Computed properties of MgCuAgSnTe4 (P222)

This crystal was built from MgCu2SnTe4 (P-42m) by making a 1 + 1 superlattice of Cu and Ag (100) planes.

We optimised the atoms and lattice with plane-wave r2SCAN in VASP, keeping the symmetry. For comparison we relaxed it with PBEsol (VASP) and the machine-learned potential PET-MAD-S 1.6.

Computing times, on virtual CPUs of a shared Intel Xeon server
Method | k-points | One run
r2SCAN (VASP) | 4×4×4 | not given
r2SCAN (GPAW) | 4×4×4 | 7.3 min on 8 CPUs
PBEsol (VASP) | 4×4×4 | not given
v2-sregTM (VASP) | 4×4×4 | not given
LAK (VASP) | 4×4×4 | not given
HSE06 (VASP) | 3×3×3 | not given
PET-MAD-S 1.6 | n/a | under 1 s on 1 CPU
One run is the wall time to compute the 8-atom cell from scratch, at fixed geometry with those k-points, plus any analysis of its bands, orbitals and charges, which differs between methods.

The crystal is orthorhombic (P222). Its primitive cell in POSCAR format:
MgCuAgSnTe4
1.0
0 -6.2947 0
-6.451 0 0
0 0 -6.2399
Mg Ag Cu Sn Te
1 1 1 1 4
Direct
0.5 0.5 0.5
0 0.5 0
0 0 0.5
0.5 0 0
0.232 0.2403 0.2639
0.768 0.2403 0.7361
0.232 0.7597 0.7361
0.768 0.7597 0.2639

Mg has 4 Te at 2.80 Å; Cu has 4 Te at 2.59 Å; Ag has 4 Te at 2.77 Å.

At 0 K, PET-MAD-S 1.6 finds no imaginary vibration in a supercell of 64 atoms.

Method | Formation energy (eV/atom) | Volume per atom (Å³) | Bulk modulus (GPa)
r2SCAN | −0.375 | 31.67 | n/a
PBEsol | −0.254 | 30.92 | n/a
PET-MAD-S 1.6 | −0.389 | 31.79 | 42

It has no band gap in r2SCAN.